Tetragonal MnPt4Ni3 from first principles

This crystal was built from CoPt4Ni3 (I4/mmm) by replacing Co by Mn.

We optimised the atoms and lattice with plane-wave PBEsol in VASP, keeping the symmetry. We then ran TASK (VASP) on the result. For comparison we relaxed it with the machine-learned potential PET-OMat-S and r2SCAN (VASP).

Computing times, on virtual CPUs of a shared Intel Xeon server
Method | k-points | One run
PBEsol (VASP) | 9×9×9 | not given
TASK (VASP) | 9×9×9 | not given
r2SCAN (VASP) | 9×9×9 | not given
RPA@PBEsol (VASP) | n/a | not given
PET-OMat-S | n/a | under 1 s on 1 CPU
PBEsol+DMFT (w2dynamics) | 10×10×10 | 19 min on 8 CPUs
One run is the wall time to compute the 8-atom cell from scratch, at fixed geometry with those k-points, plus any analysis of its bands, orbitals and charges, which differs between methods. The RPA's time for a cell covers about twenty starts of its program, on the primitive cell and several k-meshes, which count as one run. DMFT's k-points and times are for primitive cells, which can have fewer atoms, and one run covers its bands and all the iterations of its loop.

In a related crystal, the spin moment per atom still moved on a denser k-mesh. The formation energy's elemental references include antiferromagnetic fcc Mn. TASK is a meta-GGA for band gaps, whose exchange depends strongly on the kinetic energy density, with LDA correlation. The density of states is a broadened average over interpolated bands, and can be 20% or more from the value at the Fermi level itself. Bulk MnPt4Ni3 was computed with parallel spins. At its relaxed geometry under PBEsol, one antiparallel start ends about 15 meV per magnetic atom higher, and no other order was tried.

{"space_group": "I4/mmm (No. 139)", "abc_angstrom": [3.801, 3.801, 14.429], "angles": [90, 90, 90], "sites": [["Mn", "2a", 0, 0, 0], ["Ni", "2b", 0, 0, 0.5], ["Ni", "4e", 0, 0, 0.2515], ["Pt", "8g", 0, 0.5, 0.1256]]}

Formation energy (eV/atom): PBEsol gives −0.181, PET-OMat-S gives −0.206
Spin moment per atom (μB): PBEsol gives 0.70, TASK gives 0.99, r2SCAN gives 0.98
Volume per atom (Å³): PBEsol gives 13.03, PET-OMat-S gives 13.57
Bulk modulus (GPa): PET-OMat-S gives 149
Density of states at E_F (states/eV per atom): PBEsol gives 1.39, TASK gives 0.83, r2SCAN gives 0.80

It has no band gap in PBEsol, and the states at the Fermi level are mainly Ni d and Pt d. Dynamical mean-field theory (PBEsol+DMFT in w2dynamics; U = 6 eV and J = 0.76 eV on Mn d; U = 8.5 eV and J = 0.93 eV on Ni d) describes the paramagnet at 600 K. Such results depend on U and J. The paramagnet is a metal whose carriers scatter off the localised d electrons of Mn, so no mass enhancement is given. It has unscreened d moments of up to 3.7 μB.

At 0 K, PET-OMat-S finds no imaginary vibration in a supercell of 32 atoms. The RPA's numerical error is about 5 meV per atom in a crystal with a clear gap and 15 in one without (40 in a magnetic metal), or at times three times that, so it doesn't resolve smaller differences. Its formation energies count from magnetic elements whose own energies can be 0.1 to 0.2 eV per atom off. In RPA@PBEsol (VASP), at the PBEsol geometry and so with some strain energy, this crystal's formation energy from the elements is −0.231 eV/atom.